Relaxed structures: AgZn2GaO4

One point defect at a time was put into AgZn2GaO4: Zn vacancy; Ag vacancy; Ga-on-Ag antisite. The perfect cell has 32 atoms. Its lattice was held, and the atoms relaxed.

A neutral Zn vacancy in AgZn2GaO4 (I-42m), 32-atom cell, relaxed in r2SCAN:
{"group": "I-4", "cell": {"a": 6.845, "c": 17.178}, "sites": [["Ag", "8g", 0.2317, 0.7644, 0.4018], ["Ga", "8g", 0.2432, 0.7523, 0.1292], ["O", "8g", 0.0237, 0.7528, 0.1925], ["O", "8g", 0.0337, 0.7481, 0.6904], ["O", "8g", 0.0352, 0.2467, 0.9386], ["O", "8g", 0.0553, 0.2683, 0.4412], ["Zn", "2a", 0, 0, 0], ["Zn", "2c", 0, 0.5, 0.25], ["Zn", "2d", 0, 0.5, 0.75], ["Zn", "4e", 0, 0, 0.2516], ["Zn", "4f", 0, 0.5, 0.5012]]}

A neutral Zn vacancy in AgZn2GaO4 (I-42m), 32-atom cell, relaxed in PBEsol:
{"group": "I-4", "cell": {"a": 6.79, "c": 17.376}, "sites": [["Ag", "8g", 0.2336, 0.7623, 0.4027], ["Ga", "8g", 0.2436, 0.7517, 0.1295], ["O", "8g", 0.0213, 0.7528, 0.1921], ["O", "8g", 0.03, 0.748, 0.6899], ["O", "8g", 0.0348, 0.2474, 0.9386], ["O", "8g", 0.0533, 0.2658, 0.4407], ["Zn", "2a", 0, 0, 0], ["Zn", "2c", 0, 0.5, 0.25], ["Zn", "2d", 0, 0.5, 0.75], ["Zn", "4e", 0, 0, 0.2518], ["Zn", "4f", 0, 0.5, 0.5001]]}

A neutral Ag vacancy in AgZn2GaO4 (I-42m), 32-atom cell, relaxed in r2SCAN:
{"group": "I-4m2", "cell": {"a": 6.845, "c": 17.178}, "sites": [["Ag", "2b", 0, 0, 0.5], ["Ag", "2c", 0, 0.5, 0.25], ["Ag", "2d", 0, 0.5, 0.75], ["Ga", "4e", 0, 0, 0.2529], ["Ga", "4f", 0, 0.5, 0.5021], ["O", "8i", 0, 0.2114, 0.1851], ["O", "8i", 0, 0.2126, 0.6808], ["O", "8i", 0, 0.2855, 0.9337], ["O", "8i", 0, 0.2907, 0.4325], ["Zn", "16j", 0.2434, 0.2456, 0.8784]]}

A neutral Ag vacancy in AgZn2GaO4 (I-42m), 32-atom cell, relaxed in PBEsol:
{"group": "I-4m2", "cell": {"a": 6.79, "c": 17.376}, "sites": [["Ag", "2b", 0, 0, 0.5], ["Ag", "2c", 0, 0.5, 0.25], ["Ag", "2d", 0, 0.5, 0.75], ["Ga", "4e", 0, 0, 0.2522], ["Ga", "4f", 0, 0.5, 0.5025], ["O", "8i", 0, 0.2135, 0.1849], ["O", "8i", 0, 0.2143, 0.6816], ["O", "8i", 0, 0.2829, 0.9339], ["O", "8i", 0, 0.2887, 0.433], ["Zn", "16j", 0.2437, 0.2466, 0.8781]]}

A neutral Ga-on-Ag antisite in AgZn2GaO4 (I-42m), 32-atom cell, relaxed in r2SCAN:
{"group": "I-4m2", "cell": {"a": 6.845, "c": 17.178}, "sites": [["Ag", "2b", 0, 0, 0.5], ["Ag", "2c", 0, 0.5, 0.25], ["Ag", "2d", 0, 0.5, 0.75], ["Ga", "2a", 0, 0, 0], ["Ga", "4e", 0, 0, 0.2521], ["Ga", "4f", 0, 0.5, 0.0024], ["O", "8i", 0, 0.2063, 0.1822], ["O", "8i", 0, 0.2115, 0.6795], ["O", "8i", 0, 0.2559, 0.9449], ["O", "8i", 0, 0.2901, 0.4311], ["Zn", "16j", 0.2483, 0.2515, 0.126]]}

A neutral Ga-on-Ag antisite in AgZn2GaO4 (I-42m), 32-atom cell, relaxed in PBEsol:
{"group": "I-4m2", "cell": {"a": 6.79, "c": 17.376}, "sites": [["Ag", "2b", 0, 0, 0.5], ["Ag", "2c", 0, 0.5, 0.25], ["Ag", "2d", 0, 0.5, 0.75], ["Ga", "2a", 0, 0, 0], ["Ga", "4e", 0, 0, 0.2519], ["Ga", "4f", 0, 0.5, 0.0022], ["O", "8i", 0, 0.2085, 0.1825], ["O", "8i", 0, 0.2135, 0.68], ["O", "8i", 0, 0.2554, 0.9441], ["O", "8i", 0, 0.288, 0.4316], ["Zn", "16j", 0.2483, 0.2515, 0.3739]]}
